Relaxed structures: Ba2ZrSnO6

The amount of In in Ba2ZrSnO6 was varied, by putting it in place of one Ba atom in cells of 40 and 20 atoms. In each cell the atoms and the lattice relaxed.

In substituting for Ba in Ba2ZrSnO6 (P4/mmm), 12.5% In, spin-polarized, relaxed in LDA (VASP):
{"group": "Imm2", "cell": {"a": 11.64, "b": 11.651, "c": 8.289}, "sites": [["Ba", "2a", 0, 0, 0.0303], ["Ba", "2b", 0, 0.5, 0.0446], ["Ba", "2b", 0, 0.5, 0.5377], ["Ba", "8e", 0.2481, 0.2487, 0.5411], ["In", "2a", 0, 0, 0.4601], ["O", "4c", 0.2433, 0.5, 0.0415], ["O", "4c", 0.2497, 0, 0.0436], ["O", "4d", 0, 0.2495, 0.0438], ["O", "4d", 0, 0.2555, 0.5425], ["O", "8e", 0.1188, 0.1204, 0.3017], ["O", "8e", 0.1247, 0.3733, 0.7921], ["O", "8e", 0.1256, 0.374, 0.2927], ["O", "8e", 0.1279, 0.1292, 0.8008], ["Sn", "4d", 0, 0.2473, 0.7904], ["Sn", "4d", 0, 0.2525, 0.2926], ["Zr", "4c", 0.2454, 0.5, 0.7911], ["Zr", "4c", 0.2456, 0, 0.7882]]}

In substituting for Ba in Ba2ZrSnO6 (P4/mmm), 25% In, relaxed in LDA (VASP):
{"group": "Fmmm", "cell": {"a": 8.293, "b": 11.54, "c": 11.552}, "sites": [["Ba", "4b", 0, 0, 0.5], ["Ba", "8c", 0, 0.25, 0.25], ["In", "4a", 0, 0, 0], ["O", "8h", 0, 0.2191, 0], ["O", "8i", 0, 0, 0.2112], ["O", "32p", 0.2204, 0.1258, 0.3729], ["Sn", "8d", 0.25, 0, 0.25], ["Zr", "8e", 0.25, 0.25, 0]]}
